Relaxed structures: InAl3N4

Biaxial strain was applied to InAl3N4 in the (0001) plane. Positive strain is tensile. Indices refer to the conventional cell of the ordered crystal (P3m1). The atoms and the rest of the lattice relaxed, so that the only stress is the imposed one.

InAl3N4 (P3m1), relaxed in WC (SIESTA):
{"group": "P3m1", "cell": {"a": 3.218, "c": 10.507}, "sites": [["Al", "1b", "1/3", "2/3", 0.0009], ["Al", "1c", "2/3", "1/3", 0.236], ["Al", "1c", "2/3", "1/3", 0.7653], ["In", "1b", "1/3", "2/3", 0.5031], ["N", "1b", "1/3", "2/3", 0.1815], ["N", "1b", "1/3", "2/3", 0.7121], ["N", "1c", "2/3", "1/3", 0.4149], ["N", "1c", "2/3", "1/3", 0.9461]]}

InAl3N4 (P3m1), +0.8% biaxial strain in the (0001) plane, relaxed in r2SCAN (VASP):
{"group": "P3m1", "cell": {"a": 3.229, "c": 10.419}, "sites": [["Al", "1b", "1/3", "2/3", 0.0009], ["Al", "1c", "2/3", "1/3", 0.2356], ["Al", "1c", "2/3", "1/3", 0.7657], ["In", "1b", "1/3", "2/3", 0.5017], ["N", "1b", "1/3", "2/3", 0.1818], ["N", "1b", "1/3", "2/3", 0.7127], ["N", "1c", "2/3", "1/3", 0.4149], ["N", "1c", "2/3", "1/3", 0.9468]]}

InAl3N4 (P3m1), +0.8% biaxial strain in the (0001) plane, relaxed in PBEsol (Quantum ESPRESSO):
{"group": "P3m1", "cell": {"a": 3.232, "c": 10.418}, "sites": [["Al", "1b", "1/3", "2/3", 0.0005], ["Al", "1c", "2/3", "1/3", 0.2354], ["Al", "1c", "2/3", "1/3", 0.765], ["In", "1b", "1/3", "2/3", 0.5021], ["N", "1b", "1/3", "2/3", 0.1821], ["N", "1b", "1/3", "2/3", 0.7125], ["N", "1c", "2/3", "1/3", 0.4157], ["N", "1c", "2/3", "1/3", 0.9468]]}

InAl3N4 (P3m1), +0.8% biaxial strain in the (0001) plane, relaxed in LDA (GPAW):
{"group": "P3m1", "cell": {"a": 3.209, "c": 10.333}, "sites": [["Al", "1b", "1/3", "2/3", 0.0005], ["Al", "1c", "2/3", "1/3", 0.2361], ["Al", "1c", "2/3", "1/3", 0.7643], ["In", "1b", "1/3", "2/3", 0.5019], ["N", "1b", "1/3", "2/3", 0.1825], ["N", "1b", "1/3", "2/3", 0.7114], ["N", "1c", "2/3", "1/3", 0.4167], ["N", "1c", "2/3", "1/3", 0.9465]]}

InAl3N4 (P3m1), +0.8% biaxial strain in the (0001) plane, relaxed in WC (SIESTA):
{"group": "P3m1", "cell": {"a": 3.244, "c": 10.459}, "sites": [["Al", "1b", "1/3", "2/3", 0.0004], ["Al", "1c", "2/3", "1/3", 0.2355], ["Al", "1c", "2/3", "1/3", 0.7649], ["In", "1b", "1/3", "2/3", 0.5022], ["N", "1b", "1/3", "2/3", 0.182], ["N", "1b", "1/3", "2/3", 0.7126], ["N", "1c", "2/3", "1/3", 0.4156], ["N", "1c", "2/3", "1/3", 0.9467]]}

InAl3N4 (P3m1), +1.6% biaxial strain in the (0001) plane, relaxed in r2SCAN (VASP):
{"group": "P3m1", "cell": {"a": 3.254, "c": 10.371}, "sites": [["Al", "1b", "1/3", "2/3", 0.0005], ["Al", "1c", "2/3", "1/3", 0.2352], ["Al", "1c", "2/3", "1/3", 0.7653], ["In", "1b", "1/3", "2/3", 0.5007], ["N", "1b", "1/3", "2/3", 0.1823], ["N", "1b", "1/3", "2/3", 0.7131], ["N", "1c", "2/3", "1/3", 0.4156], ["N", "1c", "2/3", "1/3", 0.9473]]}

InAl3N4 (P3m1), +1.6% biaxial strain in the (0001) plane, relaxed in PBEsol (Quantum ESPRESSO):
{"group": "P3m1", "cell": {"a": 3.258, "c": 10.367}, "sites": [["Al", "1b", "1/3", "2/3", 0], ["Al", "1c", "2/3", "1/3", 0.2349], ["Al", "1c", "2/3", "1/3", 0.7646], ["In", "1b", "1/3", "2/3", 0.501], ["N", "1b", "1/3", "2/3", 0.1826], ["N", "1b", "1/3", "2/3", 0.713], ["N", "1c", "2/3", "1/3", 0.4164], ["N", "1c", "2/3", "1/3", 0.9474]]}

InAl3N4 (P3m1), +1.6% biaxial strain in the (0001) plane, relaxed in LDA (GPAW):
{"group": "P3m1", "cell": {"a": 3.235, "c": 10.28}, "sites": [["Al", "1b", "1/3", "2/3", 0], ["Al", "1c", "2/3", "1/3", 0.2356], ["Al", "1c", "2/3", "1/3", 0.7639], ["In", "1b", "1/3", "2/3", 0.5009], ["N", "1b", "1/3", "2/3", 0.183], ["N", "1b", "1/3", "2/3", 0.7119], ["N", "1c", "2/3", "1/3", 0.4175], ["N", "1c", "2/3", "1/3", 0.9471]]}

InAl3N4 (P3m1), +1.6% biaxial strain in the (0001) plane, relaxed in WC (SIESTA):
{"group": "P3m1", "cell": {"a": 3.27, "c": 10.408}, "sites": [["Al", "1b", "1/3", "2/3", 0.9999], ["Al", "1c", "2/3", "1/3", 0.235], ["Al", "1c", "2/3", "1/3", 0.7645], ["In", "1b", "1/3", "2/3", 0.5012], ["N", "1b", "1/3", "2/3", 0.1825], ["N", "1b", "1/3", "2/3", 0.7131], ["N", "1c", "2/3", "1/3", 0.4164], ["N", "1c", "2/3", "1/3", 0.9473]]}

InAl3N4 (P3m1), +2.4% biaxial strain in the (0001) plane, relaxed in r2SCAN (VASP):
{"group": "P3m1", "cell": {"a": 3.28, "c": 10.321}, "sites": [["Al", "1b", "1/3", "2/3", 0.0001], ["Al", "1c", "2/3", "1/3", 0.2347], ["Al", "1c", "2/3", "1/3", 0.7649], ["In", "1b", "1/3", "2/3", 0.4997], ["N", "1b", "1/3", "2/3", 0.1828], ["N", "1b", "1/3", "2/3", 0.7136], ["N", "1c", "2/3", "1/3", 0.4163], ["N", "1c", "2/3", "1/3", 0.9479]]}

InAl3N4 (P3m1), +2.4% biaxial strain in the (0001) plane, relaxed in PBEsol (Quantum ESPRESSO):
{"group": "P3m1", "cell": {"a": 3.283, "c": 10.313}, "sites": [["Al", "1b", "1/3", "2/3", 0.9995], ["Al", "1c", "2/3", "1/3", 0.2344], ["Al", "1c", "2/3", "1/3", 0.7643], ["In", "1b", "1/3", "2/3", 0.5], ["N", "1b", "1/3", "2/3", 0.1831], ["N", "1b", "1/3", "2/3", 0.7135], ["N", "1c", "2/3", "1/3", 0.4171], ["N", "1c", "2/3", "1/3", 0.9481]]}

InAl3N4 (P3m1), +2.4% biaxial strain in the (0001) plane, relaxed in LDA (GPAW):
{"group": "P3m1", "cell": {"a": 3.26, "c": 10.226}, "sites": [["Al", "1b", "1/3", "2/3", 0.9995], ["Al", "1c", "2/3", "1/3", 0.2351], ["Al", "1c", "2/3", "1/3", 0.7636], ["In", "1b", "1/3", "2/3", 0.4999], ["N", "1b", "1/3", "2/3", 0.1835], ["N", "1b", "1/3", "2/3", 0.7125], ["N", "1c", "2/3", "1/3", 0.4182], ["N", "1c", "2/3", "1/3", 0.9478]]}

InAl3N4 (P3m1), +2.4% biaxial strain in the (0001) plane, relaxed in WC (SIESTA):
{"group": "P3m1", "cell": {"a": 3.295, "c": 10.356}, "sites": [["Al", "1b", "1/3", "2/3", 0.9994], ["Al", "1c", "2/3", "1/3", 0.2344], ["Al", "1c", "2/3", "1/3", 0.7642], ["In", "1b", "1/3", "2/3", 0.5002], ["N", "1b", "1/3", "2/3", 0.1831], ["N", "1b", "1/3", "2/3", 0.7137], ["N", "1c", "2/3", "1/3", 0.4171], ["N", "1c", "2/3", "1/3", 0.948]]}

InAl3N4 (P3m1), +2.4% biaxial strain in the (0001) plane, other dimensions held, relaxed in r2SCAN (VASP):
{"group": "P3m1", "cell": {"a": 3.28, "c": 10.465}, "sites": [["Al", "1b", "1/3", "2/3", 0.0007], ["Al", "1c", "2/3", "1/3", 0.2356], ["Al", "1c", "2/3", "1/3", 0.7654], ["In", "1b", "1/3", "2/3", 0.5003], ["N", "1b", "1/3", "2/3", 0.1822], ["N", "1b", "1/3", "2/3", 0.7129], ["N", "1c", "2/3", "1/3", 0.4158], ["N", "1c", "2/3", "1/3", 0.9471]]}

InAl3N4 (P3m1), +2.4% biaxial strain in the (0001) plane, other dimensions held, relaxed in PBEsol (Quantum ESPRESSO):
{"group": "P3m1", "cell": {"a": 3.283, "c": 10.467}, "sites": [["Al", "1b", "1/3", "2/3", 0.0003], ["Al", "1c", "2/3", "1/3", 0.2355], ["Al", "1c", "2/3", "1/3", 0.7647], ["In", "1b", "1/3", "2/3", 0.5007], ["N", "1b", "1/3", "2/3", 0.1825], ["N", "1b", "1/3", "2/3", 0.7126], ["N", "1c", "2/3", "1/3", 0.4165], ["N", "1c", "2/3", "1/3", 0.9472]]}

InAl3N4 (P3m1), +2.4% biaxial strain in the (0001) plane, other dimensions held, relaxed in LDA (GPAW):
{"group": "P3m1", "cell": {"a": 3.26, "c": 10.384}, "sites": [["Al", "1b", "1/3", "2/3", 0.0003], ["Al", "1c", "2/3", "1/3", 0.2362], ["Al", "1c", "2/3", "1/3", 0.7641], ["In", "1b", "1/3", "2/3", 0.5006], ["N", "1b", "1/3", "2/3", 0.1829], ["N", "1b", "1/3", "2/3", 0.7115], ["N", "1c", "2/3", "1/3", 0.4176], ["N", "1c", "2/3", "1/3", 0.9468]]}

InAl3N4 (P3m1), +2.4% biaxial strain in the (0001) plane, other dimensions held, relaxed in WC (SIESTA):
{"group": "P3m1", "cell": {"a": 3.295, "c": 10.507}, "sites": [["Al", "1b", "1/3", "2/3", 0.0002], ["Al", "1c", "2/3", "1/3", 0.2354], ["Al", "1c", "2/3", "1/3", 0.7647], ["In", "1b", "1/3", "2/3", 0.5009], ["N", "1b", "1/3", "2/3", 0.1824], ["N", "1b", "1/3", "2/3", 0.7128], ["N", "1c", "2/3", "1/3", 0.4165], ["N", "1c", "2/3", "1/3", 0.9471]]}
